Relaxed structures: HfSnS4

In HfSnS4, one S atom in 16 (site 3 of 4) was replaced by P or Cl. All runs used one cell of 24 atoms, in which the atoms and the lattice relaxed.

P substituting for S (site 3 of 4) in HfSnS4 (P3m1), 1 in 16, spin-polarized, relaxed in r2SCAN+D3(BJ) (VASP):
{"group": "P3m1", "cell": {"a": 7.298, "c": 11.748}, "sites": [["Hf", "1b", "1/3", "2/3", 0.1244], ["Hf", "3d", 0.3345, 0.1672, 0.1254], ["P", "1a", 0, 0, 0.0013], ["S", "1a", 0, 0, 0.5003], ["S", "1b", "1/3", "2/3", 0.7492], ["S", "1c", "2/3", "1/3", 0.2471], ["S", "3d", 0.0009, 0.5005, 0.0043], ["S", "3d", 0.1666, 0.3332, 0.2459], ["S", "3d", 0.3326, 0.1663, 0.7499], ["S", "3d", 0.5001, 0.0003, 0.5003], ["Sn", "1c", "2/3", "1/3", 0.6252], ["Sn", "3d", 0.1666, 0.3333, 0.6249]]}

P substituting for S (site 3 of 4) in HfSnS4 (P3m1), 1 in 16, spin-polarized, relaxed in rev-vdW-DF2 (VASP) (doubtful):
{"group": "P3m1", "cell": {"a": 7.303, "c": 11.662}, "sites": [["Hf", "1b", "1/3", "2/3", 0.125], ["Hf", "3d", 0.3309, 0.1654, 0.1254], ["P", "1a", 0, 0, 0.9964], ["S", "1a", 0, 0, 0.4968], ["S", "1b", "1/3", "2/3", 0.7527], ["S", "1c", "2/3", "1/3", 0.2484], ["S", "3d", 0.0002, 0.5001, 0.4965], ["S", "3d", 0.0012, 0.5006, 0.0025], ["S", "3d", 0.1673, 0.3346, 0.2493], ["S", "3d", 0.3329, 0.1665, 0.7533], ["Sn", "1c", "2/3", "1/3", 0.6248], ["Sn", "3d", 0.1666, 0.3332, 0.625]]}

Cl substituting for S (site 3 of 4) in HfSnS4 (P3m1), 1 in 16, spin-polarized, relaxed in r2SCAN+D3(BJ) (VASP):
{"group": "P3m1", "cell": {"a": 7.262, "c": 11.876}, "sites": [["Cl", "1a", 0, 0, 0.9999], ["Hf", "1b", "1/3", "2/3", 0.1257], ["Hf", "3d", 0.3444, 0.1722, 0.1289], ["S", "1a", 0, 0, 0.4998], ["S", "1b", "1/3", "2/3", 0.7478], ["S", "1c", "2/3", "1/3", 0.2518], ["S", "3d", 0.1649, 0.3297, 0.2448], ["S", "3d", 0.3338, 0.1669, 0.7478], ["S", "3d", 0.5004, 0.0008, 0.4999], ["S", "3d", 0.5012, 0.0025, 0.0052], ["Sn", "1c", "2/3", "1/3", 0.6239], ["Sn", "3d", 0.1666, 0.3333, 0.6237]]}

Cl substituting for S (site 3 of 4) in HfSnS4 (P3m1), 1 in 16, spin-polarized, relaxed in rev-vdW-DF2 (VASP):
{"group": "P3m1", "cell": {"a": 7.283, "c": 11.815}, "sites": [["Cl", "1a", 0, 0, 0.9988], ["Hf", "1b", "1/3", "2/3", 0.1261], ["Hf", "3d", 0.3444, 0.1722, 0.1293], ["S", "1a", 0, 0, 0.4965], ["S", "1b", "1/3", "2/3", 0.7504], ["S", "1c", "2/3", "1/3", 0.2539], ["S", "3d", 0.1648, 0.3297, 0.2468], ["S", "3d", 0.3339, 0.167, 0.7503], ["S", "3d", 0.5004, 0.0007, 0.4966], ["S", "3d", 0.5012, 0.0024, 0.004], ["Sn", "1c", "2/3", "1/3", 0.6234], ["Sn", "3d", 0.1666, 0.3332, 0.6234]]}
